Relaxed structures: Ga4Al3P3Sb4

In Ga4Al3P3Sb4, one P atom in 9 (site 1 of 3) was replaced by Ge or Te. All runs used one cell of 42 atoms, in which the atoms and the lattice relaxed.

Ga4Al3P3Sb4 (Cm), relaxed in r2SCAN (our DFT code):
{"group": "Cm", "cell": {"a": 7.179, "b": 4.145, "c": 23.874, "beta": 95.76}, "sites": [["Al", "2a", 0.2894, 0, 0.8681], ["Al", "2a", 0.3536, 0.5, 0.5606], ["Al", "2a", 0.426, 0, 0.278], ["Ga", "2a", 0.0712, 0.5, 0.7139], ["Ga", "2a", 0.1438, 0, 0.4317], ["Ga", "2a", 0.2164, 0.5, 0.1492], ["Ga", "2a", 0.4988, 0.5, 0.9962], ["P", "2a", 0.3203, 0.5, 0.461], ["P", "2a", 0.3928, 0, 0.1783], ["P", "2a", 0.4655, 0.5, 0.8963], ["Sb", "2a", 0.0345, 0.5, 0.6034], ["Sb", "2a", 0.1068, 0, 0.3203], ["Sb", "2a", 0.1792, 0.5, 0.0375], ["Sb", "2a", 0.2517, 0, 0.7555]]}

Ga4Al3P3Sb4 (Cm), relaxed in PBEsol (our DFT code):
{"group": "Cm", "cell": {"a": 7.154, "b": 4.13, "c": 23.811, "beta": 95.76}, "sites": [["Al", "2a", 0.0741, 0.5, 0.7224], ["Al", "2a", 0.1466, 0, 0.44], ["Al", "2a", 0.2104, 0.5, 0.1315], ["Ga", "2a", 0.0013, 0, 0.0037], ["Ga", "2a", 0.2835, 0, 0.8504], ["Ga", "2a", 0.3561, 0.5, 0.5681], ["Ga", "2a", 0.4289, 0, 0.2861], ["P", "2a", 0.0344, 0, 0.1037], ["P", "2a", 0.1074, 0.5, 0.8222], ["P", "2a", 0.1799, 0, 0.5396], ["Sb", "2a", 0.2482, 0.5, 0.2441], ["Sb", "2a", 0.3208, 0, 0.9621], ["Sb", "2a", 0.3932, 0.5, 0.6795], ["Sb", "2a", 0.4654, 0, 0.3965]]}

Ga4Al3P3Sb4 (Cm), relaxed in SOGGA11 (VASP):
{"group": "Cm", "cell": {"a": 7.175, "b": 4.142, "c": 23.909, "beta": 95.75}, "sites": [["Al", "2a", 0.0744, 0.5, 0.7233], ["Al", "2a", 0.1469, 0, 0.4412], ["Al", "2a", 0.2098, 0.5, 0.1302], ["Ga", "2a", 0.0016, 0, 0.0043], ["Ga", "2a", 0.283, 0, 0.8494], ["Ga", "2a", 0.3559, 0.5, 0.5675], ["Ga", "2a", 0.429, 0, 0.2862], ["P", "2a", 0.0345, 0, 0.1044], ["P", "2a", 0.1074, 0.5, 0.8225], ["P", "2a", 0.1801, 0, 0.5401], ["Sb", "2a", 0.2479, 0.5, 0.2428], ["Sb", "2a", 0.3207, 0, 0.9615], ["Sb", "2a", 0.3932, 0.5, 0.6796], ["Sb", "2a", 0.4654, 0, 0.397]]}

Ga4Al3P3Sb4 (Cm), relaxed in r2SCAN+rVV10 (our DFT code):
{"group": "Cm", "cell": {"a": 7.153, "b": 4.13, "c": 23.801, "beta": 95.76}, "sites": [["Al", "2a", 0.2895, 0, 0.8681], ["Al", "2a", 0.3536, 0.5, 0.5605], ["Al", "2a", 0.426, 0, 0.2779], ["Ga", "2a", 0.0713, 0.5, 0.7139], ["Ga", "2a", 0.1438, 0, 0.4318], ["Ga", "2a", 0.2164, 0.5, 0.1492], ["Ga", "2a", 0.4988, 0.5, 0.9962], ["P", "2a", 0.3202, 0.5, 0.4609], ["P", "2a", 0.3927, 0, 0.1781], ["P", "2a", 0.4655, 0.5, 0.8963], ["Sb", "2a", 0.0345, 0.5, 0.6035], ["Sb", "2a", 0.1068, 0, 0.3204], ["Sb", "2a", 0.1792, 0.5, 0.0376], ["Sb", "2a", 0.2518, 0, 0.7556]]}

Ga4Al3P3Sb4 (started in Cm), relaxed in HSE06 (our DFT code):
{"group": "R3m", "cell": {"a": 4.144, "c": 71.248}, "sites": [["Al", "3a", 0, 0, 0.2892], ["Al", "3a", 0, 0, 0.4261], ["Al", "3a", 0, 0, 0.8539], ["Ga", "3a", 0, 0, 0.144], ["Ga", "3a", 0, 0, 0.5715], ["Ga", "3a", 0, 0, 0.7162], ["Ga", "3a", 0, 0, 0.9986], ["P", "3a", 0, 0, 0.3928], ["P", "3a", 0, 0, 0.8206], ["P", "3a", 0, 0, 0.9653], ["Sb", "3a", 0, 0, 0.1068], ["Sb", "3a", 0, 0, 0.2518], ["Sb", "3a", 0, 0, 0.5345], ["Sb", "3a", 0, 0, 0.6791]]}

Ge substituting for P (site 1 of 3) in Ga4Al3P3Sb4 (Cm), 1 in 9, relaxed in r2SCAN (our DFT code):
42
Lattice="-6.1991 -3.5791 0.0049 6.2016 -3.5833 -0.0024 2.0524 1.185 23.9321" pbc="T T T"
Ga -2.062 -3.593 0.129
Ga 2.083 -3.573 0.124
Ga 6.192 -3.573 0.124
P -2.07 -3.591 2.511
P 2.067 -3.583 2.507
P 6.19 -3.582 2.506
Al -4.137 -2.389 3.166
Al -0.004 -2.389 3.164
Al 4.129 -2.392 3.175
Sb -0.004 -2.388 5.849
Sb -4.136 -2.39 5.851
Sb 4.127 -2.393 5.856
Ga 0.001 -4.776 6.85
Ga -2.069 -1.197 6.862
Ga 2.063 -1.195 6.859
Sb -0.004 -4.778 9.47
Sb -2.073 -1.198 9.486
Sb 2.06 -1.198 9.484
Al -2.065 -3.587 10.519
Al 2.06 -3.587 10.517
Al 6.197 -3.579 10.515
P -2.062 -3.59 12.878
P 2.052 -3.591 12.876
P 6.195 -3.575 12.873
Ga -4.124 -2.398 13.594
Ga -0.005 -2.374 13.592
Ga 4.115 -2.4 13.593
Sb -4.123 -2.401 16.231
Sb -0.008 -2.372 16.228
Sb 4.108 -2.404 16.231
Al -0.001 -4.777 17.234
Al -2.072 -1.198 17.334
Al 2.06 -1.197 17.332
Ge -0.014 -4.784 19.669
P -2.08 -1.201 19.701
P 2.053 -1.202 19.698
Ga -2.087 -3.582 20.336
Ga 2.067 -3.583 20.329
Ga -0.012 -0.018 20.334
Sb -2.101 -3.579 23.034
Sb 2.069 -3.582 23.027
Sb -0.016 -0.032 23.032

Ge substituting for P (site 1 of 3) in Ga4Al3P3Sb4 (Cm), 1 in 9, relaxed in PBEsol (our DFT code):
42
Lattice="-6.1786 -3.5672 0.0035 6.1803 -3.5702 -0.0017 2.0497 1.1834 23.8634" pbc="T T T"
Ga -2.057 -3.584 0.128
Ga 2.076 -3.56 0.125
Ga 6.168 -3.56 0.124
P -2.061 -3.577 2.502
P 2.063 -3.568 2.5
P 6.171 -3.567 2.499
Al -4.12 -2.38 3.149
Al -0.002 -2.379 3.147
Al 4.117 -2.382 3.162
Sb -4.119 -2.382 5.826
Sb -0.003 -2.377 5.824
Sb 4.114 -2.384 5.834
Ga 0.002 -4.758 6.826
Ga -2.061 -1.193 6.842
Ga 2.056 -1.19 6.84
Sb -0.002 -4.76 9.436
Sb -2.064 -1.193 9.457
Sb 2.055 -1.192 9.455
Al -2.055 -3.575 10.498
Al 2.053 -3.574 10.496
Al 6.177 -3.564 10.494
P 6.175 -3.56 12.85
P -2.053 -3.578 12.853
P 2.045 -3.578 12.852
Ga -4.108 -2.39 13.546
Ga -0.004 -2.364 13.545
Ga 4.101 -2.391 13.546
Sb -4.106 -2.393 16.178
Sb -0.006 -2.361 16.177
Sb 4.094 -2.395 16.179
Al -0.002 -4.76 17.186
Al -2.064 -1.193 17.291
Al 2.055 -1.192 17.289
Ge -0.01 -4.765 19.623
P -2.069 -1.195 19.657
P 2.05 -1.196 19.655
Ga -2.084 -3.564 20.274
Ga 2.068 -3.565 20.268
Ga -0.009 -0.023 20.272
Sb -2.091 -3.563 22.96
Sb 2.068 -3.565 22.954
Sb -0.012 -0.03 22.958

Ge substituting for P (site 1 of 3) in Ga4Al3P3Sb4 (Cm), 1 in 9, relaxed in SOGGA11 (VASP):
42
Lattice="-6.1887 -3.573 0.0073 6.1928 -3.5802 -0.0037 2.0419 1.1789 23.985" pbc="T T T"
Ga -2.059 -3.595 0.173
Ga 2.083 -3.568 0.151
Ga 6.177 -3.569 0.166
P 2.063 -3.58 2.533
P 6.175 -3.579 2.543
P -2.07 -3.591 2.551
Al -4.132 -2.385 3.132
Al -0.005 -2.389 3.129
Al 4.117 -2.394 3.159
Sb -4.129 -2.386 5.815
Sb -0.003 -2.385 5.811
Sb 4.118 -2.393 5.834
Ga 0.004 -4.768 6.857
Ga -2.063 -1.2 6.87
Ga 2.056 -1.19 6.866
Sb -0.007 -4.775 9.481
Sb -2.074 -1.2 9.504
Sb 2.05 -1.199 9.501
Al -2.062 -3.586 10.57
Al 2.052 -3.586 10.566
Al 6.183 -3.575 10.563
P -2.05 -3.589 12.922
P 2.044 -3.59 12.918
P 6.187 -3.563 12.914
Ga -4.106 -2.397 13.604
Ga -0.001 -2.36 13.601
Ga 4.103 -2.402 13.601
Sb -4.116 -2.406 16.261
Sb -0.014 -2.364 16.257
Sb 4.086 -2.411 16.259
Al -0.007 -4.774 17.285
Al -2.074 -1.199 17.408
Al 2.052 -1.199 17.405
Ge -0.016 -4.78 19.732
P -2.082 -1.202 19.768
P 2.045 -1.204 19.764
Ga -2.101 -3.572 20.37
Ga 2.073 -3.573 20.364
Ga -0.016 -0.036 20.366
Sb -2.111 -3.573 23.074
Sb 2.057 -3.583 23.066
Sb -0.023 -0.044 23.071

Ge substituting for P (site 1 of 3) in Ga4Al3P3Sb4 (Cm), 1 in 9, relaxed in HSE06 (our DFT code):
42
Lattice="-6.2025 -3.581 0.0011 6.2031 -3.582 -0.0005 2.0646 1.192 23.9494" pbc="T T T"
Ga -2.065 -3.596 0.136
Ga 2.083 -3.573 0.134
Ga 6.191 -3.573 0.135
P -2.069 -3.589 2.519
P 2.07 -3.58 2.518
P 6.195 -3.58 2.518
Al -4.136 -2.389 3.175
Al -0.002 -2.388 3.175
Al 4.133 -2.39 3.189
Sb -4.134 -2.389 5.855
Sb -0.001 -2.386 5.855
Sb 4.132 -2.39 5.864
Ga 0.001 -4.775 6.857
Ga -2.069 -1.196 6.868
Ga 2.065 -1.194 6.868
Sb 0.001 -4.775 9.481
Sb -2.068 -1.195 9.496
Sb 2.066 -1.194 9.495
Al -2.063 -3.585 10.523
Al 2.063 -3.584 10.522
Al 6.202 -3.577 10.522
P -2.059 -3.587 12.881
P 2.058 -3.587 12.881
P 6.202 -3.572 12.88
Ga -4.121 -2.396 13.595
Ga -0.001 -2.371 13.595
Ga 4.12 -2.397 13.596
Sb -4.118 -2.398 16.237
Sb -0.001 -2.367 16.237
Sb 4.117 -2.399 16.238
Al 0 -4.775 17.238
Al -2.068 -1.195 17.338
Al 2.066 -1.194 17.337
Ge -0.003 -4.777 19.677
P -2.07 -1.195 19.706
P 2.065 -1.196 19.706
Ga -2.084 -3.575 20.339
Ga 2.079 -3.575 20.337
Ga -0.003 -0.018 20.339
Sb -2.092 -3.572 23.044
Sb 2.083 -3.573 23.041
Sb -0.004 -0.026 23.043

Te substituting for P (site 1 of 3) in Ga4Al3P3Sb4 (Cm), 1 in 9, relaxed in r2SCAN (our DFT code):
42
Lattice="-6.2771 -3.6241 0.0005 6.2781 -3.6258 -0.0003 2.0908 1.2071 23.7759" pbc="T T T"
Ga -2.092 -3.624 0.144
Ga 2.089 -3.628 0.143
Ga 0 0 0.144
P -2.094 -3.633 2.51
P 2.098 -3.623 2.509
P 6.269 -3.624 2.51
Al -4.187 -2.418 3.158
Al -0.002 -2.418 3.158
Al 4.183 -2.419 3.169
Sb -4.184 -2.417 5.828
Sb 0 -2.416 5.827
Sb 4.184 -2.418 5.835
Ga 0.002 -4.833 6.785
Ga -2.092 -1.21 6.792
Ga 2.091 -1.208 6.792
Sb 0.002 -4.833 9.42
Sb -2.092 -1.209 9.43
Sb 2.092 -1.208 9.429
Al -2.088 -3.628 10.41
Al 2.091 -3.627 10.408
Al 6.277 -3.621 10.409
P -2.085 -3.631 12.781
P 2.083 -3.631 12.779
P 6.276 -3.616 12.78
Ga -4.174 -2.424 13.436
Ga -0.001 -2.404 13.435
Ga 4.17 -2.426 13.438
Sb -4.151 -2.432 16.108
Sb 0.004 -2.38 16.108
Sb 4.152 -2.437 16.114
Al 0.001 -4.833 16.934
Al -2.088 -1.212 17.135
Al 2.091 -1.203 17.135
P -2.084 -1.225 19.52
P 2.082 -1.193 19.52
Te 0.001 -4.833 19.595
Ga -2.354 -3.476 20.331
Ga 2.357 -3.473 20.323
Ga -0.002 -0.301 20.331
Sb 2.099 -3.622 22.95
Sb -2.104 -3.621 22.953
Sb -0.003 -0.013 22.952

Te substituting for P (site 1 of 3) in Ga4Al3P3Sb4 (Cm), 1 in 9, relaxed in PBEsol (our DFT code):
42
Lattice="-6.2551 -3.6114 0.0007 6.2554 -3.6119 -0.0003 2.0831 1.2026 23.7054" pbc="T T T"
Ga -2.085 -3.609 0.146
Ga 2.079 -3.615 0.146
Ga 0.002 -0.001 0.146
P -2.087 -3.62 2.507
P 2.09 -3.609 2.507
P 6.248 -3.609 2.507
Al -4.172 -2.409 3.142
Al -0.002 -2.408 3.142
Al 4.168 -2.409 3.153
Sb -4.169 -2.409 5.804
Sb 0 -2.406 5.804
Sb 4.168 -2.409 5.813
Ga 0.001 -4.815 6.762
Ga -2.085 -1.206 6.771
Ga 2.083 -1.203 6.771
Sb 0.002 -4.815 9.386
Sb -2.084 -1.205 9.399
Sb 2.084 -1.203 9.398
Al -2.08 -3.615 10.383
Al 2.082 -3.613 10.382
Al 6.255 -3.606 10.383
P 2.074 -3.618 12.75
P -2.078 -3.619 12.751
P 6.253 -3.603 12.75
Ga -4.161 -2.416 13.391
Ga -0.002 -2.396 13.391
Ga 4.154 -2.417 13.392
Sb -4.135 -2.424 16.055
Sb 0.003 -2.369 16.054
Sb 4.136 -2.428 16.059
Al 0.001 -4.815 16.889
Al -2.081 -1.207 17.087
Al 2.085 -1.199 17.087
Te 0 -4.815 19.546
P -2.08 -1.218 19.467
P 2.075 -1.192 19.467
Ga -2.343 -3.466 20.271
Ga 2.344 -3.462 20.264
Ga -0.003 -0.296 20.271
Sb -2.095 -3.61 22.884
Sb 2.089 -3.61 22.88
Sb -0.003 -0.01 22.884

Te substituting for P (site 1 of 3) in Ga4Al3P3Sb4 (Cm), 1 in 9, relaxed in SOGGA11 (VASP):
42
Lattice="-6.2677 -3.6187 -0.0032 6.2723 -3.6267 0.0016 2.0982 1.2114 23.7476" pbc="T T T"
Ga -2.075 -3.617 0.171
Ga 2.094 -3.623 0.175
Ga 6.283 -3.618 0.174
P -2.09 -3.632 2.537
P 2.095 -3.622 2.542
P 6.262 -3.623 2.54
Al -4.178 -2.413 3.109
Al 0.001 -2.415 3.11
Al 4.181 -2.418 3.129
Sb -4.174 -2.412 5.781
Sb 0.004 -2.411 5.783
Sb 4.184 -2.417 5.8
Ga 0.012 -4.825 6.771
Ga -2.086 -1.208 6.778
Ga 2.091 -1.205 6.78
Sb 0.013 -4.824 9.413
Sb -2.081 -1.202 9.424
Sb 2.098 -1.204 9.426
Al -2.075 -3.619 10.425
Al 2.098 -3.621 10.429
Al 6.28 -3.617 10.428
P -2.079 -3.628 12.785
P 2.082 -3.63 12.788
P 6.271 -3.616 12.788
Ga -4.165 -2.421 13.385
Ga 0.001 -2.399 13.387
Ga 4.169 -2.425 13.39
Sb -4.132 -2.424 16.073
Sb 0.014 -2.369 16.074
Sb 4.155 -2.433 16.08
Al 0.013 -4.824 16.932
Al -2.075 -1.202 17.123
Al 2.101 -1.199 17.125
P -2.086 -1.218 19.491
P 2.082 -1.2 19.493
Te 0.001 -4.832 19.592
Ga -2.35 -3.48 20.298
Ga 2.353 -3.473 20.271
Ga -0.009 -0.298 20.3
Sb -2.079 -3.61 22.924
Sb 2.116 -3.61 22.906
Sb 0.015 0.002 22.925

Te substituting for P (site 1 of 3) in Ga4Al3P3Sb4 (Cm), 1 in 9, relaxed in r2SCAN+rVV10 (our DFT code):
42
Lattice="-6.2553 -3.6115 0.0011 6.2555 -3.6119 -0.0006 2.0819 1.202 23.6918" pbc="T T T"
Ga -2.085 -3.611 0.141
Ga 2.081 -3.614 0.14
Ga 0.001 0 0.14
P -2.087 -3.62 2.501
P 2.09 -3.609 2.501
P 6.247 -3.609 2.5
Al -4.172 -2.409 3.145
Al -0.002 -2.409 3.144
Al 4.168 -2.409 3.155
Sb -4.17 -2.409 5.806
Sb -0.001 -2.407 5.805
Sb 4.168 -2.409 5.814
Ga 0.001 -4.815 6.761
Ga -2.086 -1.206 6.769
Ga 2.083 -1.203 6.768
Sb 0.001 -4.815 9.384
Sb -2.085 -1.205 9.395
Sb 2.084 -1.203 9.394
Al -2.082 -3.615 10.375
Al 2.082 -3.613 10.374
Al 6.254 -3.607 10.374
P -2.079 -3.619 12.741
P 2.074 -3.618 12.74
P 6.252 -3.603 12.74
Ga -4.161 -2.416 13.389
Ga -0.002 -2.396 13.389
Ga 4.155 -2.417 13.391
Sb -4.137 -2.423 16.05
Sb 0.003 -2.372 16.049
Sb 4.136 -2.428 16.056
Al 0 -4.816 16.88
Al -2.082 -1.208 17.076
Al 2.083 -1.199 17.075
Te 0 -4.816 19.535
P -2.078 -1.223 19.454
P 2.072 -1.188 19.454
Ga 2.347 -3.46 20.248
Ga -2.349 -3.465 20.259
Ga -0.005 -0.302 20.259
Sb -2.098 -3.609 22.869
Sb 2.09 -3.609 22.864
Sb -0.005 -0.013 22.869

Te substituting for P (site 1 of 3) in Ga4Al3P3Sb4 (Cm), 1 in 9, relaxed in HSE06 (our DFT code):
42
Lattice="-6.2804 -3.626 0.0004 6.2801 -3.6255 -0.0002 2.0922 1.2079 23.7792" pbc="T T T"
Ga -2.093 -3.624 0.145
Ga 2.091 -3.627 0.145
Ga 0.002 0 0.145
P -2.094 -3.633 2.514
P 2.099 -3.622 2.514
P 6.274 -3.622 2.514
Al -4.187 -2.418 3.162
Al 0 -2.417 3.162
Al 4.186 -2.418 3.172
Sb -4.186 -2.418 5.828
Sb 0 -2.416 5.828
Sb 4.185 -2.418 5.836
Ga 0.001 -4.834 6.787
Ga -2.094 -1.21 6.795
Ga 2.092 -1.208 6.794
Sb 0 -4.834 9.424
Sb -2.094 -1.21 9.435
Sb 2.092 -1.208 9.435
Al -2.09 -3.629 10.411
Al 2.09 -3.628 10.411
Al 6.279 -3.621 10.411
P -2.085 -3.632 12.782
P 2.084 -3.631 12.782
P 6.279 -3.616 12.782
Ga -4.175 -2.425 13.434
Ga -0.001 -2.403 13.434
Ga 4.174 -2.424 13.435
Sb -4.155 -2.436 16.114
Sb 0 -2.38 16.113
Sb 4.153 -2.436 16.115
Al -0.001 -4.835 16.936
Al -2.094 -1.21 17.135
Al 2.092 -1.208 17.134
P -2.093 -1.213 19.52
P 2.09 -1.206 19.52
Te -0.001 -4.835 19.592
Ga -2.353 -3.479 20.328
Ga 2.349 -3.478 20.324
Ga -0.002 -0.298 20.328
Sb -2.104 -3.621 22.955
Sb 2.101 -3.621 22.953
Sb -0.001 -0.011 22.955
